Computed properties of Ca2Au2Mg3ZnGa2 (C2)

Ca2Au2Mg3ZnGa2 was built from SrAuZn2Ga (I4mm) by replacing Sr by Ca, then replacing 75% of the Zn by Mg in an ordered pattern.

Method
We optimised the atoms and lattice with plane-wave r2SCAN in our DFT code, keeping the symmetry. For comparison we relaxed it with the machine-learned potential PET-MAD-S 1.6.

Computing times, on virtual CPUs of a shared AMD EPYC server
Method | k-points | One run
r2SCAN (our DFT code) | 6×5×6 | 2.9 min on 1 CPU
r2SCAN (VASP) | 6×5×6 | not given
r2SCAN+SOC (our DFT code) | 6×5×6 | 3.3 min on 4 CPUs
PET-MAD-S 1.6 | n/a | under 1 s on 1 CPU
One run is the wall time to compute the 10-atom cell from scratch, at fixed geometry with those k-points, plus any analysis of its bands, orbitals and charges, which differs between methods.

The cell's proportions changed by 28% as it relaxed. The density of states is a broadened average over interpolated bands, and can be 20% or more from the value at the Fermi level itself.

Structure
Monoclinic, C2 (No. 5), with a = 5.817 Å, b = 12.645 Å, c = 5.823 Å, β = 103.5°
Mg 2b (0, 0.5052, 1/2), 2a (0, 0.0253, 0), 2b (0, 0.9886, 1/2)
Zn 2a (0, 0.4664, 0)
Ga 4c (0.190, 0.6461, 0.198)
Ca 4c (0.221, 0.2562, 0.279)
Au 4c (0.217, 0.8536, 0.226)

Stability
At 0 K, PBEsol in our DFT code finds no imaginary vibration at the zone centre.

Properties
Formation energy (eV/atom): r2SCAN gives −0.499, PET-MAD-S 1.6 gives −0.511
Volume per atom (Å³): r2SCAN gives 20.82, PET-MAD-S 1.6 gives 20.96
Bulk modulus (GPa): r2SCAN gives 59, PET-MAD-S 1.6 gives 56
Density of states within 0.4 eV of E_F (states/eV per atom): r2SCAN gives 0.38
Shear modulus (GPa): r2SCAN gives 33, PET-MAD-S 1.6 gives 31
Debye temperature from elasticity (K): r2SCAN gives 284, PET-MAD-S 1.6 gives 273

It has no band gap in r2SCAN.